Relaxed structures: Al2AsSb

Films of Al2AsSb with (010) faces were cut to different thicknesses. Each has the bulk's composition, and bare surfaces. Indices refer to the conventional cell of the ordered crystal (Pmc21). The in-plane lattice was held at the bulk's, and all atoms relaxed.

Al2AsSb (Pmc21), relaxed in HSE06 (our DFT code):
{"group": "Pmc2_1", "cell": {"a": 4.18, "b": 7.237, "c": 6.871}, "sites": [["Al", "2a", 0, 0.3179, 0.4875], ["Al", "2b", 0.5, 0.1523, 0.0142], ["As", "2b", 0.5, 0.1622, 0.3755], ["Sb", "2a", 0, 0.3305, 0.8748]]}

Al2AsSb (Pmc21), relaxed in LDA (GPAW):
{"group": "Pmc2_1", "cell": {"a": 4.14, "b": 7.161, "c": 6.805}, "sites": [["Al", "2a", 0, 0.3182, 0.4876], ["Al", "2b", 0.5, 0.1524, 0.0143], ["As", "2b", 0.5, 0.1626, 0.3755], ["Sb", "2a", 0, 0.3304, 0.8746]]}

Al2AsSb (Pmc21), relaxed in optB88-vdW (SIESTA):
{"group": "Pmc2_1", "cell": {"a": 4.239, "b": 7.34, "c": 6.979}, "sites": [["Al", "2a", 0, 0.318, 0.4882], ["Al", "2b", 0.5, 0.1526, 0.0141], ["As", "2b", 0.5, 0.162, 0.3751], ["Sb", "2a", 0, 0.3306, 0.8747]]}

The (010) surface of Al2AsSb (Pmc21), 7.2 Å film, relaxed in HSE06 (our DFT code):
8
Lattice="6.8724 0 0 0 4.1838 0 0 0 17.7739" pbc="T T F"
Sb 2.62 0 6.221
Al 0.21 0 7.163
Al 3.323 2.092 7.688
As 5.887 2.092 7.715
As 2.451 2.092 10.059
Al 6.76 2.092 10.086
Al 3.646 0 10.611
Sb 6.056 0 11.553

The (010) surface of Al2AsSb (Pmc21), 7.2 Å film, relaxed in PBEsol (VASP):
8
Lattice="6.8739 0 0 0 4.1794 0 0 0 17.7739" pbc="T T F"
Sb 2.639 0 6.238
Al 0.228 0 7.211
Al 3.308 2.09 7.734
As 5.868 2.09 7.679
Al 6.745 2.09 10.04
As 2.431 2.09 10.095
Al 3.665 0 10.563
Sb 6.076 0 11.536

The (010) surface of Al2AsSb (Pmc21), 7.2 Å film, relaxed in r2SCAN (our DFT code):
8
Lattice="6.8832 0 0 0 4.1799 0 0 0 17.7739" pbc="T T F"
Sb 2.62 0 6.225
Al 0.202 0 7.148
Al 3.337 2.09 7.689
As 5.899 2.09 7.711
As 2.458 2.09 10.063
Al 6.779 2.09 10.085
Al 3.644 0 10.625
Sb 6.062 0 11.549

The (010) surface of Al2AsSb (Pmc21), 7.2 Å film, relaxed in LDA (GPAW):
8
Lattice="6.8049 0 0 0 4.1406 0 0 0 17.7739" pbc="T T F"
Sb 2.61 0 6.261
Al 0.215 0 7.189
Al 3.283 2.07 7.726
As 5.814 2.07 7.704
Al 6.685 2.07 10.048
As 2.412 2.07 10.07
Al 3.618 0 10.585
Sb 6.013 0 11.513

The (010) surface of Al2AsSb (Pmc21), 7.2 Å film, relaxed in optB88-vdW (SIESTA):
8
Lattice="6.9794 0 0 0 4.24 0 0 0 17.7739" pbc="T T F"
Sb 2.67 0 6.147
Al 0.208 0 7.102
Al 3.373 2.12 7.655
As 5.977 2.12 7.71
As 2.488 2.12 10.064
Al 6.863 2.12 10.119
Al 3.698 0 10.672
Sb 6.159 0 11.627

The (010) surface of Al2AsSb (Pmc21), 14.4 Å film, relaxed in HSE06 (our DFT code):
16
Lattice="6.8724 0 0 0 4.1838 0 0 0 24.9945" pbc="T T F"
Sb 2.686 0 6.207
Al 0.278 0 7.123
Al 3.368 2.092 7.689
As 5.94 2.092 7.695
Al 0.046 2.092 10.007
As 2.531 2.092 10.031
Al 3.283 0 11.158
Sb 5.948 0 11.284
Sb 2.511 0 13.711
Al 6.719 0 13.837
Al 3.482 2.092 14.988
As 5.968 2.092 14.964
As 2.504 2.092 17.3
Al 6.804 2.092 17.306
Al 3.714 0 17.872
Sb 6.123 0 18.788

The (010) surface of Al2AsSb (Pmc21), 14.4 Å film, relaxed in PBEsol (VASP):
16
Lattice="6.8739 0 0 0 4.1794 0 0 0 24.9945" pbc="T T F"
Sb 2.705 0 6.203
Al 0.302 0 7.166
Al 3.367 2.09 7.706
As 5.932 2.09 7.681
Al 0.04 2.09 9.989
As 2.524 2.09 10.039
Al 3.274 0 11.162
Sb 5.942 0 11.277
Sb 2.505 0 13.717
Al 6.711 0 13.832
Al 3.477 2.09 15.006
As 5.961 2.09 14.956
As 2.495 2.09 17.314
Al 6.804 2.09 17.288
Al 3.739 0 17.828
Sb 6.142 0 18.791

The (010) surface of Al2AsSb (Pmc21), 14.4 Å film, relaxed in r2SCAN (our DFT code):
16
Lattice="6.8832 0 0 0 4.1799 0 0 0 24.9945" pbc="T T F"
Sb 2.685 0 6.209
Al 0.27 0 7.109
Al 3.379 2.09 7.689
As 5.95 2.09 7.691
Al 0.051 2.09 10.002
As 2.536 2.09 10.03
Al 3.29 0 11.156
Sb 5.957 0 11.282
Sb 2.515 0 13.712
Al 6.732 0 13.839
Al 3.493 2.09 14.992
As 5.977 2.09 14.964
As 2.508 2.09 17.304
Al 6.821 2.09 17.305
Al 3.712 0 17.885
Sb 6.127 0 18.786

The (010) surface of Al2AsSb (Pmc21), 14.4 Å film, relaxed in LDA (GPAW):
16
Lattice="6.8049 0 0 0 4.1406 0 0 0 24.9945" pbc="T T F"
Sb 2.677 0 6.272
Al 0.287 0 7.186
Al 3.335 2.07 7.747
As 5.872 2.07 7.729
Al 0.04 2.07 10.02
As 2.502 2.07 10.063
Al 3.246 0 11.18
Sb 5.884 0 11.289
Sb 2.482 0 13.706
Al 6.648 0 13.814
As 5.905 2.07 14.931
Al 3.442 2.07 14.975
Al 6.738 2.07 17.247
As 2.47 2.07 17.266
Al 3.69 0 17.809
Sb 6.079 0 18.722

The (010) surface of Al2AsSb (Pmc21), 14.4 Å film, relaxed in optB88-vdW (SIESTA):
16
Lattice="6.9794 0 0 0 4.24 0 0 0 24.9945" pbc="T T F"
Sb 2.743 0 6.085
Al 0.283 0 7.014
Al 3.423 2.12 7.61
As 6.033 2.12 7.63
Al 0.041 2.12 9.978
As 2.564 2.12 9.986
Al 3.334 0 11.133
Sb 6.034 0 11.273
Sb 2.545 0 13.722
Al 6.824 0 13.862
Al 3.531 2.12 15.016
As 6.054 2.12 15.008
As 2.543 2.12 17.365
Al 6.913 2.12 17.384
Al 3.773 0 17.981
Sb 6.233 0 18.909

The (010) surface of Al2AsSb (Pmc21), 21.7 Å film, relaxed in HSE06 (our DFT code):
24
Lattice="6.8724 0 0 0 4.1838 0 0 0 32.2151" pbc="T T F"
Sb 2.705 0 6.2
Al 0.297 0 7.115
Al 3.386 2.092 7.683
As 5.958 2.092 7.686
Al 0.066 2.092 9.997
As 2.55 2.092 10.025
Al 3.296 0 11.157
Sb 5.963 0 11.271
Sb 2.542 0 13.712
Al 6.755 0 13.814
As 5.98 2.092 14.935
Al 3.496 2.092 15.003
Al 0.06 2.092 17.213
As 2.544 2.092 17.28
Al 3.319 0 18.401
Sb 5.978 0 18.503
Sb 2.527 0 20.944
Al 6.732 0 21.058
Al 3.502 2.092 22.218
As 5.987 2.092 22.19
As 2.522 2.092 24.529
Al 6.822 2.092 24.532
Al 3.733 0 25.1
Sb 6.141 0 26.015

The (010) surface of Al2AsSb (Pmc21), 21.7 Å film, relaxed in PBEsol (VASP):
24
Lattice="6.8739 0 0 0 4.1794 0 0 0 32.2151" pbc="T T F"
Sb 2.724 0 6.196
Al 0.321 0 7.159
Al 3.385 2.09 7.699
As 5.951 2.09 7.675
Al 0.061 2.09 9.982
As 2.545 2.09 10.032
Al 3.289 0 11.16
Sb 5.959 0 11.269
Sb 2.539 0 13.716
Al 6.751 0 13.814
As 5.979 2.09 14.932
Al 3.499 2.09 15.01
Al 0.062 2.09 17.206
As 2.542 2.09 17.283
Al 3.314 0 18.401
Sb 5.976 0 18.499
Sb 2.522 0 20.947
Al 6.726 0 21.055
Al 3.498 2.09 22.233
As 5.982 2.09 22.183
As 2.514 2.09 24.54
Al 6.822 2.09 24.516
Al 3.758 0 25.056
Sb 6.161 0 26.019

The (010) surface of Al2AsSb (Pmc21), 21.7 Å film, relaxed in r2SCAN (our DFT code):
24
Lattice="6.8832 0 0 0 4.1799 0 0 0 32.2151" pbc="T T F"
Sb 2.704 0 6.2
Al 0.288 0 7.1
Al 3.396 2.09 7.682
As 5.967 2.09 7.682
Al 0.071 2.09 9.992
As 2.554 2.09 10.023
Al 3.302 0 11.154
Sb 5.972 0 11.27
Sb 2.546 0 13.711
Al 6.767 0 13.816
As 5.989 2.09 14.936
Al 3.505 2.09 15.005
Al 0.064 2.09 17.21
As 2.547 2.09 17.279
Al 3.326 0 18.4
Sb 5.987 0 18.504
Sb 2.53 0 20.945
Al 6.744 0 21.061
Al 3.513 2.09 22.223
As 5.996 2.09 22.192
As 2.526 2.09 24.533
Al 6.838 2.09 24.533
Al 3.73 0 25.115
Sb 6.145 0 26.015

The (010) surface of Al2AsSb (Pmc21), 21.7 Å film, relaxed in LDA (GPAW):
24
Lattice="6.8049 0 0 0 4.1406 0 0 0 32.2151" pbc="T T F"
Sb 2.696 0 6.3
Al 0.307 0 7.215
Al 3.353 2.07 7.776
As 5.891 2.07 7.758
Al 0.061 2.07 10.049
As 2.522 2.07 10.092
Al 3.26 0 11.214
Sb 5.9 0 11.315
Sb 2.514 0 13.74
Al 6.687 0 13.831
As 5.92 2.07 14.941
Al 3.461 2.07 15.016
Al 0.058 2.07 17.199
As 2.517 2.07 17.274
Al 3.285 0 18.384
Sb 5.917 0 18.475
Sb 2.497 0 20.9
Al 6.662 0 21.002
As 5.925 2.07 22.123
Al 3.463 2.07 22.167
Al 6.756 2.07 24.439
As 2.489 2.07 24.457
Al 3.709 0 25
Sb 6.098 0 25.915

The (010) surface of Al2AsSb (Pmc21), 21.7 Å film, relaxed in optB88-vdW (SIESTA):
24
Lattice="6.9794 0 0 0 4.24 0 0 0 32.2151" pbc="T T F"
Sb 2.764 0 6.028
Al 0.303 0 6.954
Al 3.442 2.12 7.553
As 6.053 2.12 7.57
Al 0.065 2.12 9.916
As 2.586 2.12 9.93
Al 3.349 0 11.082
Sb 6.052 0 11.206
Sb 2.578 0 13.673
Al 6.862 0 13.784
As 6.065 2.12 14.922
Al 3.545 2.12 14.982
Al 0.055 2.12 17.233
As 2.576 2.12 17.293
Al 3.372 0 18.431
Sb 6.067 0 18.542
Sb 2.562 0 21.009
Al 6.838 0 21.133
Al 3.554 2.12 22.299
As 6.076 2.12 22.285
As 2.563 2.12 24.646
Al 6.932 2.12 24.662
Al 3.793 0 25.261
Sb 6.253 0 26.187
